TbY3Co4Si4 (P4mm)

The starting structure is that of LaY3Mn4Si4 (P4mm), with La replaced by Tb, and Mn replaced by Co.

Method
VASP relaxed the atoms and the lattice in PBE, with PBE PAW potentials (Si, Co, Y_sv, Tb_3), a 520 eV cutoff, Gaussian smearing of 0.1 eV and 7×7×2 k-points along the computed cell's own vectors. The spins are collinear and spin–orbit coupling is left out, so no moment has an orbital part. An atom's moment is the part within a sphere round it, so the atoms' moments needn't add up to the cell's. In a test, a search of spin orders like the one below ended with antiparallel spins for three in four known antiferromagnets, and with parallel ones for seven in eight ferromagnets.

Computing times, on virtual CPUs of a shared server
Method | k-points | Work | Runs | Total CPU time
PBE (VASP) | 7×7×2 | 1 cell of 12 atoms, relaxed | 11 | 5.2 h
A total includes any relaxation, mostly from another method's geometry, and further runs for band edges, spin states, other properties or references, whose cells and meshes can differ.

The 4f electrons of Tb are frozen in the core, as in Tb³⁺, so no computed moment includes theirs. By Hund's rules the free ion has 9 μB, from spin and orbit together, and a crystal's field can lower that. The PBE formation energy is against the pure elements, each relaxed by the same method, and has no fitted corrections. In a test on known compounds, such values lay typically 0.05 eV per atom from measured enthalpies, and over 0.18 in one case of ten. It doesn't show whether the crystal is stable against other compounds.

Results
Net spin moment of the 12-atom cell, without the 4f electrons of Tb: PBE gives 1.25 μB
Formation energy: PBE gives −0.755 eV/atom
Volume: PBE gives 17.54 Å³ per atom

In PBE the state given has parallel spins, and no gap or one of under 0.1 eV. Its spins started with sizes of 2.5 μB on Co. The crystal was first relaxed from a start with parallel spins, and two other patterns of signs were then tried at that geometry. The first state is the one given. The nearest other had antiparallel spins that cancel, and lay within 1 meV per atom of Co of it, above or below. So small a difference leaves the true order open. The relaxation kept the symmetry of the atoms and their starting spins. Any distortions of under 0.02 Å were then averaged out.

Structure
The crystal is tetragonal, P4mm (No. 99), with a = 3.993 Å, c = 13.201 Å. These and the sites are of the conventional cell, and the computed one has 12 atoms.

Element | Site | Position | Spin moment in PBE, without the 4f electrons of Tb (μB)
Si | 1b | 1/2, 1/2, 0.4076 | 0.00
Si | 1b | 1/2, 1/2, 0.9068 | 0.00
Si | 1a | 0, 0, 0.0919 | 0.00
Si | 1a | 0, 0, 0.5930 | 0.00
Co | 2c | 0, 1/2, 0.9998 | 0.33
Co | 2c | 0, 1/2, 0.5002 | 0.34
Y | 1b | 1/2, 1/2, 0.6594 | −0.01
Y | 1a | 0, 0, 0.3413 | 0.00
Y | 1a | 0, 0, 0.8405 | −0.01
Tb | 1b | 1/2, 1/2, 0.1595 | 0.00